Relaxed structures: WIrNi4

Biaxial strain was applied to WIrNi4 in the (001) plane. Positive strain is tensile. The atoms and the rest of the lattice relaxed, so that the only stress is the imposed one.

WIrNi4 (F-43m), -0.5% biaxial strain in the (001) plane, relaxed in r2SCAN (VASP):
{"group": "I-4m2", "cell": {"a": 4.6, "c": 6.567}, "sites": [["Ir", "2d", 0, 0.5, 0.75], ["Ni", "8i", 0, 0.25, 0.3751], ["W", "2a", 0, 0, 0]]}

WIrNi4 (F-43m), -0.5% biaxial strain in the (001) plane, relaxed in PBEsol (VASP):
{"group": "I-4m2", "cell": {"a": 4.585, "c": 6.546}, "sites": [["Ir", "2d", 0, 0.5, 0.75], ["Ni", "8i", 0, 0.25, 0.3751], ["W", "2a", 0, 0, 0]]}

WIrNi4 (F-43m), -1% biaxial strain in the (001) plane, relaxed in r2SCAN (VASP):
{"group": "I-4m2", "cell": {"a": 4.577, "c": 6.597}, "sites": [["Ir", "2d", 0, 0.5, 0.75], ["Ni", "8i", 0, 0.2501, 0.3751], ["W", "2a", 0, 0, 0]]}

WIrNi4 (F-43m), -1% biaxial strain in the (001) plane, relaxed in PBEsol (VASP):
{"group": "I-4m2", "cell": {"a": 4.562, "c": 6.575}, "sites": [["Ir", "2d", 0, 0.5, 0.75], ["Ni", "8i", 0, 0.25, 0.3751], ["W", "2a", 0, 0, 0]]}

WIrNi4 (F-43m), -1.5% biaxial strain in the (001) plane, relaxed in r2SCAN (VASP):
{"group": "I-4m2", "cell": {"a": 4.554, "c": 6.627}, "sites": [["Ir", "2d", 0, 0.5, 0.75], ["Ni", "8i", 0, 0.2501, 0.3752], ["W", "2a", 0, 0, 0]]}

WIrNi4 (F-43m), -1.5% biaxial strain in the (001) plane, relaxed in PBEsol (VASP):
{"group": "I-4m2", "cell": {"a": 4.539, "c": 6.604}, "sites": [["Ir", "2d", 0, 0.5, 0.75], ["Ni", "8i", 0, 0.2501, 0.3752], ["W", "2a", 0, 0, 0]]}

WIrNi4 (F-43m), -1.5% biaxial strain in the (001) plane, other dimensions held, relaxed in r2SCAN (VASP):
{"group": "I-4m2", "cell": {"a": 4.554, "c": 6.539}, "sites": [["Ir", "2d", 0, 0.5, 0.75], ["Ni", "8i", 0, 0.25, 0.3751], ["W", "2a", 0, 0, 0]]}

WIrNi4 (F-43m), -1.5% biaxial strain in the (001) plane, other dimensions held, relaxed in PBEsol (VASP):
{"group": "I-4m2", "cell": {"a": 4.539, "c": 6.517}, "sites": [["Ir", "2d", 0, 0.5, 0.75], ["Ni", "8i", 0, 0.25, 0.3751], ["W", "2a", 0, 0, 0]]}
